Relaxed structures: CrFeCo2

One point defect at a time was put into CrFeCo2: Co-on-Cr antisite; Co vacancy. The perfect cell has 32 atoms. Its lattice was held, and the atoms relaxed.

A neutral Co-on-Cr antisite in CrFeCo2 (P4/mmm), 32-atom cell, spin-polarized, relaxed in r2SCAN (doubtful):
{"group": "I4/mmm", "cell": {"a": 7.137, "c": 14.344}, "sites": [["Co", "2a", 0, 0, 0], ["Co", "16n", 0, 0.2485, 0.1241], ["Co", "16n", 0, 0.2501, 0.375], ["Cr", "2b", 0, 0, 0.5], ["Cr", "4c", 0, 0.5, 0], ["Cr", "4d", 0, 0.5, 0.25], ["Cr", "4e", 0, 0, 0.2512], ["Fe", "8f", 0.25, 0.25, 0.25], ["Fe", "8h", 0.2499, 0.2499, 0.5]]}

A neutral Co-on-Cr antisite in CrFeCo2 (P4/mmm), 32-atom cell, spin-polarized, relaxed in PBEsol (doubtful):
{"group": "I4/mmm", "cell": {"a": 6.943, "c": 13.83}, "sites": [["Co", "2a", 0, 0, 0], ["Co", "16n", 0, 0.2497, 0.3751], ["Co", "16n", 0, 0.2507, 0.1258], ["Cr", "2b", 0, 0, 0.5], ["Cr", "4c", 0, 0.5, 0], ["Cr", "4d", 0, 0.5, 0.25], ["Cr", "4e", 0, 0, 0.2504], ["Fe", "8f", 0.25, 0.25, 0.25], ["Fe", "8h", 0.2496, 0.2496, 0]]}

A neutral Co vacancy in CrFeCo2 (P4/mmm), 32-atom cell, spin-polarized, relaxed in r2SCAN (doubtful):
{"group": "Immm", "cell": {"a": 7.137, "b": 7.137, "c": 14.344}, "sites": [["Co", "2b", 0, 0.5, 0.5], ["Co", "2c", 0, 0, 0.5], ["Co", "2d", 0, 0.5, 0], ["Co", "4i", 0, 0, 0.2427], ["Co", "4j", 0, 0.5, 0.2623], ["Co", "8k", 0.25, 0.25, 0.25], ["Co", "8n", 0.2463, 0.2742, 0], ["Cr", "8m", 0.2223, 0, 0.1011], ["Cr", "8m", 0.243, 0, 0.3691], ["Fe", "8l", 0, 0.2511, 0.3785], ["Fe", "8l", 0, 0.2742, 0.129]]}

A neutral Co vacancy in CrFeCo2 (P4/mmm), 32-atom cell, spin-polarized, relaxed in PBEsol (doubtful):
{"group": "Immm", "cell": {"a": 6.943, "b": 6.943, "c": 13.83}, "sites": [["Co", "2b", 0, 0.5, 0.5], ["Co", "2c", 0, 0, 0.5], ["Co", "2d", 0, 0.5, 0], ["Co", "4i", 0, 0, 0.2495], ["Co", "4j", 0, 0.5, 0.253], ["Co", "8k", 0.25, 0.25, 0.25], ["Co", "8n", 0.2492, 0.2499, 0], ["Cr", "8m", 0.2425, 0, 0.1211], ["Cr", "8m", 0.2489, 0, 0.3745], ["Fe", "8l", 0, 0.249, 0.1241], ["Fe", "8l", 0, 0.2494, 0.3753]]}
